CaAuCuSi2 (I-4m2)

This crystal was modelled from CaNiCuSi2 (I-4m2) by replacing Ni by Au.

We optimised the atoms and lattice with plane-wave r2SCAN in our DFT code, keeping the symmetry. For comparison we relaxed it with the hybrid HSE06 (our DFT code).

Computing times, on virtual CPUs of a shared AMD EPYC server
Method | k-points | One run
r2SCAN (our DFT code) | 9×9×9 | 50 s on 1 CPU
SCAN (GPAW) | 9×9×9 | not given
HSE06 (our DFT code) | 7×7×7 | 61 s on 2 CPUs
One run is the wall time to compute the 5-atom cell from scratch, at fixed geometry with those k-points, plus any analysis of its bands, orbitals and charges, which differs between methods.

The plasma energy is the unscreened one, from the bands' slopes on the Fermi surface, which was sampled on a fine grid of its own, and not on the k-mesh. It is not the plasmon's energy, which is shifted by transitions between bands. Among metals that have been measured, Drude fits to optical data mostly come within 10% of such values for simple and noble metals. They are up to about 40% lower for transition metals and their compounds, and lower still for strongly correlated ones. The mean over directions is a root mean square. Spin-orbit coupling can matter with Au: in tests on metals with 5d elements, it lowered the plasma energy by 5% typically and 17% at most. The resistivity is only the part that phonons cause in a perfect, ordered crystal, by the Boltzmann equation with harmonic phonons and no thermal expansion. In tests, half of 74 compounds measured 1.1 to 2 times r2SCAN's value, or 1.2 to 2.1 times PBEsol's, in part from their defects. A quarter measured more, carbides often several times as much, and a few about a third less than was computed. Spin-orbit coupling is left out, and can matter with Au: in tests with Ta, W, Re, Ir and Pt, leaving it out put the resistivity 4 to 36% low. The mean over directions is the inverse of the mean conductivity, and is near a polycrystal's value. HSE06 tends to make a metal's bands too wide and its moments too large, so a GGA is often nearer to measurement.

data_CaAuCuSi2
_symmetry_space_group_name_H-M 'I-4m2'
_symmetry_Int_Tables_number 119
_cell_length_a 4.157
_cell_length_b 4.157
_cell_length_c 10.095
_cell_angle_alpha 90
_cell_angle_beta 90
_cell_angle_gamma 90
loop_
_atom_site_label
_atom_site_fract_x
_atom_site_fract_y
_atom_site_fract_z
Si1 0 0 0.3847
Ca1 0 0 0
Au1 0.5 0 0.25
Cu1 0 0.5 0.25

At 0 K, r2SCAN finds no imaginary vibration in a supercell of 320 atoms.

Property | Method and value
Formation energy (eV/atom) | r2SCAN gives −0.476, HSE06 gives −0.435
Volume per atom (Å³) | r2SCAN gives 17.45, HSE06 gives 17.59
Resistivity from phonons at 300 K (mean over directions), in μΩ cm | r2SCAN gives 10.5
Drude plasma energy (mean over directions), in eV | r2SCAN gives 5.59

It has no band gap in r2SCAN. It has none in HSE06 either.